Tetragonal CaTi2Ir2 from first principles

This crystal was derived from CaNb2Ir2 (I4/mmm) by replacing Nb by Ti.

Method
Our DFT code relaxed the cell in r2SCAN, with our DFT code's soft PAW datasets, plane waves to 500 eV, Gaussian smearing of 0.1 eV. A copy was also relaxed with the hybrid HSE06 (our DFT code).

Computing times, on virtual CPUs of a shared Intel Xeon server
Method | k-points | One run
r2SCAN (our DFT code) | 8×8×8 | 51 s on 1 CPU
rSCAN (VASP) | 8×8×8 | not given
r2SCAN-L (VASP) | 8×8×8 | not given
HSE06 (our DFT code) | 7×7×7 | 73 s on 4 CPUs
HISS (our DFT code) | 7×7×7 | 62 s on 4 CPUs
PBEsol+DMFT (w2dynamics) | 10×10×10 | not given
One run is the wall time to compute the 5-atom cell from scratch, at fixed geometry with those k-points, plus any analysis of its bands, orbitals and charges, which differs between methods. DMFT's k-points and times are for primitive cells, which can have fewer atoms, and one run covers its bands and all the iterations of its loop.

The plasma energy is the unscreened one, from the bands' slopes on the Fermi surface, which was sampled on a fine grid of its own, and not on the k-mesh. It is not the plasmon's energy, which is shifted by transitions between bands. Among metals that have been measured, Drude fits to optical data mostly come within 10% of such values for simple and noble metals. They are up to about 40% lower for transition metals and their compounds, and lower still for strongly correlated ones. The mean over directions is a root mean square. Spin-orbit coupling can matter with Ir: in tests on metals with 5d elements, it lowered the plasma energy by 5% typically and 17% at most. The resistivity is only the part that phonons cause in a perfect, ordered crystal, by the Boltzmann equation with harmonic phonons and no thermal expansion. In tests, half of 74 compounds measured 1.1 to 2 times r2SCAN's value, or 1.2 to 2.1 times PBEsol's, in part from their defects. A quarter measured more, carbides often several times as much, and a few about a third less than was computed. Spin-orbit coupling is left out, and can matter with Ir: in tests with Ta, W, Re, Ir and Pt, leaving it out put the resistivity 4 to 36% low. The mean over directions is the inverse of the mean conductivity, and is near a polycrystal's value. HSE06 tends to make a metal's bands too wide and its moments too large, so a GGA is often nearer to measurement.

Structure
The crystal is tetragonal (I4/mmm). Its primitive cell in fractional coordinates:
a, b, c = 4.232, 4.232, 6.184 Å; α, β, γ = 110.01°, 110.01°, 90°
Ca 0 0 0
Ti 0.75 0.25 0.5
Ti 0.25 0.75 0.5
Ir 0.62 0.62 0.24
Ir 0.38 0.38 0.76

Properties
Property | Method and value
Formation energy (eV/atom) | r2SCAN gives −0.797, HSE06 gives −0.791
Volume per atom (Å³) | r2SCAN gives 19.38, HSE06 gives 19.27
Resistivity from phonons at 300 K (mean over directions), in μΩ cm | r2SCAN gives 35.8
Drude plasma energy (mean over directions), in eV | r2SCAN gives 3.41

It has no band gap in r2SCAN. It has none in HSE06 or HISS either. Dynamical mean-field theory (PBEsol+DMFT in w2dynamics; U = 3.7 eV and J = 0.57 eV on Ti d) describes the paramagnet at 600 K. Such results depend on U and J. The paramagnet is a Fermi liquid. It has a mass enhancement of 1.1 and no large unscreened d moment.

Stability
At 0 K, r2SCAN finds no imaginary vibration in a supercell of 135 atoms.